Relaxed structures: MgZn5O6

In MgZn5O6, one Zn atom in 15 (site 1 of 5) was replaced by Li, In or Sn. All runs used one cell of 36 atoms, in which the atoms and the lattice relaxed.

Li substituting for Zn (site 1 of 5) in MgZn5O6 (Cm), 1 in 15, relaxed in PBEsol (VASP):
36
Lattice="-1.93 0 7.3977 5.8901 -4.8502 0.0052 5.8901 4.8502 0.0052" pbc="T T T"
Zn 9.034 -1.596 0.411
Zn 3.162 0 0.419
Zn 9.034 1.596 0.411
Zn 6.326 -3.234 0.842
Zn 6.376 0 0.803
Zn 6.326 3.234 0.842
O 6.205 -1.612 1.943
O 6.205 1.612 1.943
O 0.293 0 1.957
O 3.494 -3.219 2.343
O 3.494 3.219 2.343
O 3.483 0 2.35
Mg 4.465 -1.608 2.893
Mg 10.317 0 2.906
Mg 4.465 1.608 2.893
Zn 7.638 -1.599 3.299
Zn 1.748 0 3.283
Zn 7.638 1.599 3.299
O 1.669 -1.614 4.414
O 7.585 0 4.394
O 1.669 1.614 4.414
O 4.83 -1.623 4.806
O -1.055 0 4.833
O 4.83 1.623 4.806
Zn 5.799 -3.199 5.349
Zn 5.799 3.199 5.349
Li 5.834 0 5.351
Zn 3.145 -1.606 5.746
Zn 3.145 1.606 5.746
Zn 8.956 0 5.76
O 2.973 -3.226 6.878
O 2.966 0 6.883
O 2.973 3.226 6.878
O 0.241 -1.612 7.289
O 6.15 0 7.282
O 0.241 1.612 7.289

In substituting for Zn (site 1 of 5) in MgZn5O6 (Cm), 1 in 15, relaxed in PBEsol (VASP):
36
Lattice="-1.9463 0 7.4633 5.9606 -4.9082 0.0106 5.9606 4.9082 0.0106" pbc="T T T"
O 8.167 0 0.019
Zn 3.211 0 0.418
Zn 9.187 -1.666 0.46
Zn 9.187 1.666 0.46
Zn 6.421 -3.277 0.846
Zn 6.421 3.277 0.846
Zn 6.362 0 0.906
O 6.268 -1.65 1.985
O 0.324 0 1.957
O 6.268 1.65 1.985
O 3.553 -3.281 2.381
O 3.559 0 2.374
O 3.553 3.281 2.381
Mg 4.502 -1.653 2.879
Mg 10.489 0 2.91
Mg 4.502 1.653 2.879
Zn 7.757 -1.666 3.282
Zn 1.785 0 3.291
Zn 7.757 1.666 3.282
O 1.68 -1.634 4.43
O 7.724 0 4.417
O 1.68 1.634 4.43
O 4.832 -1.709 4.84
O -1.067 0 4.834
O 4.832 1.709 4.84
Zn 5.899 -3.315 5.406
In 5.881 0 5.431
Zn 5.899 3.315 5.406
Zn 3.073 -1.66 5.832
Zn 9.149 0 5.846
Zn 3.073 1.66 5.832
O 3.016 -3.282 6.95
O 3.042 0 6.927
O 3.016 3.282 6.95
O 0.267 -1.636 7.347
O 0.267 1.636 7.347

Sn substituting for Zn (site 1 of 5) in MgZn5O6 (Cm), 1 in 15, relaxed in PBEsol (VASP):
36
Lattice="-1.9693 0 7.4726 5.9738 -4.895 -0.0043 5.9738 4.895 -0.0043" pbc="T T T"
O 8.107 0 -0.003
Zn 9.18 -1.656 0.396
Zn 9.18 1.656 0.396
Zn 3.142 0 0.45
Zn 6.37 -3.282 0.874
Zn 6.338 0 0.887
Zn 6.37 3.282 0.874
O 6.271 -1.635 1.992
O 0.222 0 2.012
O 6.271 1.635 1.992
O 3.592 -3.197 2.292
O 3.592 3.197 2.292
O 3.504 0 2.397
Mg 4.509 -1.618 2.893
Mg 4.509 1.618 2.893
Mg 10.324 0 2.983
Zn 7.815 -1.686 3.217
Zn 7.815 1.686 3.217
Zn 1.711 0 3.308
O 8.274 0 4.105
O 1.665 -1.646 4.436
O 1.665 1.646 4.436
O 4.798 -1.659 4.876
O -0.975 0 4.884
O 4.798 1.659 4.876
Sn 6.089 0 5.336
Zn 5.905 -3.262 5.413
Zn 5.905 3.262 5.413
Zn 3.057 -1.635 5.845
Zn 9.225 0 5.82
Zn 3.057 1.635 5.845
O 2.99 -3.279 6.937
O 2.99 3.279 6.937
O 2.942 0 6.97
O 0.187 -1.634 7.378
O 0.187 1.634 7.378
